Crystal record: Cd6SSe3Te2 (C2/m)

Cd6SSe3Te2 was built from Ge6SSe3Te2 (C2/m; itself made from Ge2SeTe by substitution) by replacing Ge by Cd.

The geometry is from r2SCAN (VASP, 500 eV cutoff) under symmetry constraints. Single-point runs followed with optB86b-vdW (VASP). Values from PBEsol (GPAW) and the machine-learned potential PET-MAD-S 1.6 follow a separate relaxation.

Computing times, on virtual CPUs of a shared Intel Xeon server
Method | k-points | One run
r2SCAN (VASP) | 9×5×9 | not given
PBEsol (GPAW) | 9×5×9 | 8.2 min on 8 CPUs
optB86b-vdW (VASP) | 9×5×9 | not given
PET-MAD-S 1.6 | n/a | under 1 s on 1 CPU
One run is the wall time to compute the 12-atom cell from scratch, at fixed geometry with those k-points, plus any analysis of its bands, orbitals and charges, which differs between methods.

A machine-learned potential finds that this structure, once disturbed, distorts and gains at least 102 meV per atom. The formation energy's elemental references include the S8 molecule. The density of states is a broadened average over interpolated bands, and can be 20% or more from the value at the Fermi level itself.

Formation energy (eV/atom): r2SCAN gives −0.546, PBEsol gives −0.390, PET-MAD-S 1.6 gives −0.568
Volume per atom (Å³): r2SCAN gives 24.51, PBEsol gives 23.40, PET-MAD-S 1.6 gives 24.37
Bulk modulus (GPa): PET-MAD-S 1.6 gives 54
Density of states within 0.4 eV of E_F (states/eV per atom): r2SCAN gives 0.19, PBEsol gives 0.27, optB86b-vdW gives 0.29

It has no band gap in r2SCAN, and the states at the Fermi level are mainly Te p and Se p.

At 0 K, PET-MAD-S 1.6 finds a vibration that is very soft or unstable.

The crystal is monoclinic, C2/m (No. 12), with a = 17.988 Å, b = 4.076 Å, c = 8.234 Å, β = 103.0°. Its sites are S 2c (0, 0, 1/2); Cd 4i (0.1553, 0, 0.564), 4i (0.1598, 0, 0.095), 4i (0.5029, 0, 0.261); Se 2a (0, 0, 0), 4i (0.6613, 0, 0.336); Te 4i (0.3323, 0, 0.171).